Computed properties of Ni3CuAuAg3Sn4 (P2/m)

This crystal was derived from Co3Au2Ag3Sn4 (P2/m; itself made from Pd3AuSn2 by substitution) by replacing Co by Ni, then replacing 50% of the Au by Cu in an ordered pattern.

The geometry is from PBE (VASP, 500 eV cutoff) under symmetry constraints.

Computing times, on virtual CPUs of a shared server
Method | k-points | One run
PBE (VASP) | 5×7×4 | 2.5 min on 6 CPUs
r2SCAN (VASP) | 5×7×4 | 5.1 min on 8 CPUs
One run is the wall time to compute the 12-atom cell from scratch, at fixed geometry with those k-points, plus any analysis of its bands, orbitals and charges, which differs between methods.

A machine-learned potential finds that this structure, once disturbed, distorts and gains at least 15 meV per atom. The density of states is a broadened average over interpolated bands, and can be 20% or more from the value at the Fermi level itself. The properties listed below are for a state with no moment on Ni. The k-mesh alone can make changes of about 3% in the density of states, so its trend here is hardly resolved.

Formation energy (eV/atom): PBE gives −0.010
Volume per atom (Å³): PBE gives 17.97
Density of states within 0.4 eV of E_F (states/eV per atom): PBE gives 0.40

It has no band gap in PBE. Local-orbital BLYP in the program SIESTA disagrees on the formation energy, giving 0.164 eV/atom. The machine-learned potential MACE-MPA-0 has no result, as it relaxes the crystal to another structure.

data_Ni3CuAuAg3Sn4
_symmetry_space_group_name_H-M 'P2/m'
_symmetry_Int_Tables_number 10
_cell_length_a 6.425
_cell_length_b 4.128
_cell_length_c 8.349
_cell_angle_alpha 90
_cell_angle_beta 103.15
_cell_angle_gamma 90
loop_
_atom_site_label
_atom_site_fract_x
_atom_site_fract_y
_atom_site_fract_z
Ni1 0.451 0 0.1924
Ni2 0 0.5 0
Ag1 0.2774 0.5 0.6403
Ag2 0 0 0.5
Sn1 0.2538 0.5 0.2913
Sn2 0.8267 0 0.1165
Cu1 0.5 0 0.5
Au1 0.5 0.5 0